Relaxed structures: SiCO4

One point defect at a time was put into SiCO4: O vacancy (site 2 of 2); O interstitial. The perfect cell has 24 atoms. Its lattice was held, and the atoms relaxed.

A neutral O vacancy (site 2 of 2) in SiCO4 (C2221), 24-atom cell, relaxed in PBE (VASP):
23
Lattice="6.3419 0 0 0 -6.3455 0 -3.1709 3.1728 -6.3132" pbc="T T T"
Si -1.913 -3.171 -6.247
O 0.414 -1.361 -6.015
O 3.274 2.126 -5.72
O 2.179 0.266 -5.074
O -1.149 -2.586 -4.919
C 0.064 -1.915 -4.781
C 3.126 1.201 -4.707
O 1.031 -2.844 -4.451
O -2.01 0.534 -4.528
O -0.053 -0.963 -3.736
O 2.714 -4.557 -3.476
Si -1.201 0.09 -3.188
Si 1.81 -3.227 -3.076
O 2.873 -2.001 -2.775
O -0.534 -4.867 -2.608
O 4.29 -0.463 -1.913
O 0.862 -3.347 -1.72
C 3.255 -1.338 -1.621
C -0.18 -4.255 -1.398
O 2.163 -0.583 -1.148
O 3.67 -2.212 -0.647
O 0.261 -5.168 -0.465
Si 4.704 -3.406 -0.188

A neutral O interstitial in SiCO4 (C2221), 24-atom cell, relaxed in PBE (VASP):
25
Lattice="6.3419 0 0 0 -6.3455 0 -3.1709 3.1728 -6.3132" pbc="T T T"
Si 1.178 0.118 -6.16
O 3.356 1.977 -5.859
O 0.26 -1.193 -5.819
O -0.943 -3.003 -5.21
C 0.026 -2.132 -4.792
O 1.933 0.559 -4.791
C 3.15 1.221 -4.702
O -2.18 0.26 -4.573
O 1.192 -2.844 -4.52
O 3.117 -4.34 -3.57
O -0.418 -1.577 -3.61
Si -1.323 -0.259 -3.277
Si 2.021 -3.194 -3.153
O -0.001 0.715 -3.086
O 3.048 -1.976 -2.755
O -0.68 -4.451 -2.557
O 4.258 -0.375 -1.818
O 1.277 -3.573 -1.747
C 3.15 -1.198 -1.607
O 1.993 -0.434 -1.487
C 0.04 -4.097 -1.403
O 5.546 -3.127 -0.95
O 0.19 -5.119 -0.473
O 3.3 -1.948 -0.443
Si 1.184 -0.036 -0.118
